Relaxed structures: NbW2SnS8

One point defect at a time was put into NbW2SnS8: S vacancy (site 1 of 4); S vacancy (site 4 of 4). The perfect cell has 36 atoms. Its lattice was held, and the atoms relaxed.

NbW2SnS8 (P-6m2), relaxed in rev-vdW-DF2 (VASP):
{"group": "P-6m2", "cell": {"a": 3.312, "c": 24.392}, "sites": [["Nb", "1a", 0, 0, 0], ["S", "2g", 0, 0, 0.1864], ["S", "2g", 0, 0, 0.3118], ["S", "2h", "1/3", "2/3", 0.0644], ["S", "2h", "1/3", "2/3", 0.4318], ["Sn", "1b", 0, 0, 0.5], ["W", "2h", "1/3", "2/3", 0.2491]]}

A neutral S vacancy (site 1 of 4) in NbW2SnS8 (P-6m2), 36-atom cell, relaxed in rev-vdW-DF2 (VASP):
{"group": "P31m", "cell": {"a": 5.737, "c": 24.392}, "sites": [["Nb", "1a", 0, 0, 0.0011], ["Nb", "2b", "1/3", "2/3", 0.0008], ["S", "1a", 0, 0, 0.3079], ["S", "1a", 0, 0, 0.6884], ["S", "1a", 0, 0, 0.8137], ["S", "2b", "1/3", "2/3", 0.1863], ["S", "2b", "1/3", "2/3", 0.3122], ["S", "2b", "1/3", "2/3", 0.6884], ["S", "2b", "1/3", "2/3", 0.8137], ["S", "3c", 0, 0.6661, 0.5677], ["S", "3c", 0, 0.6666, 0.0654], ["S", "3c", 0, 0.6669, 0.9365], ["S", "3c", 0, 0.6675, 0.4312], ["Sn", "1a", 0, 0, 0.4997], ["Sn", "2b", "1/3", "2/3", 0.4993], ["W", "3c", 0, 0.6617, 0.2487], ["W", "3c", 0, 0.6667, 0.751]]}

A neutral S vacancy (site 4 of 4) in NbW2SnS8 (P-6m2), 36-atom cell, relaxed in rev-vdW-DF2 (VASP) (doubtful: the cells may differ in a second way, such as a distortion that only some of them made, so their differences needn't come from the stated change):
35
Lattice="-4.9685 2.8685 0 0 -5.7371 0 0 0 24.3924" pbc="T T T"
Nb -1.668 -2.985 0.025
Nb -3.324 -0.116 0.025
Nb -0.012 -0.116 0.025
S -0.011 -3.942 1.596
S -1.668 -1.073 1.596
S -3.324 1.795 1.596
S -1.652 -3.024 4.566
S -3.312 -0.156 4.568
S -4.966 2.711 4.565
W -4.966 -1.114 6.097
W -1.656 -1.112 6.095
W -3.307 1.758 6.095
S -1.649 -3.02 7.623
S -3.314 -0.152 7.628
S -4.966 2.702 7.616
S -1.417 0.768 10.547
S -3.345 -2.243 10.552
Sn -3.565 0.085 11.695
Sn -1.558 -2.915 12.168
Sn -4.968 -2.842 12.556
S -1.956 -0.958 13.602
S -3.214 1.742 13.75
S -0.001 -3.779 13.984
S -1.684 -2.94 16.824
S -3.336 -0.075 16.829
S -0.027 -0.081 16.82
W -0.027 -3.902 18.35
W -1.681 -1.033 18.355
W -3.338 1.837 18.353
S -1.681 -2.946 19.88
S -3.34 -0.077 19.879
S -0.025 -0.076 19.879
S -0.012 -3.94 22.847
S -1.668 -1.072 22.847
S -3.324 1.797 22.847
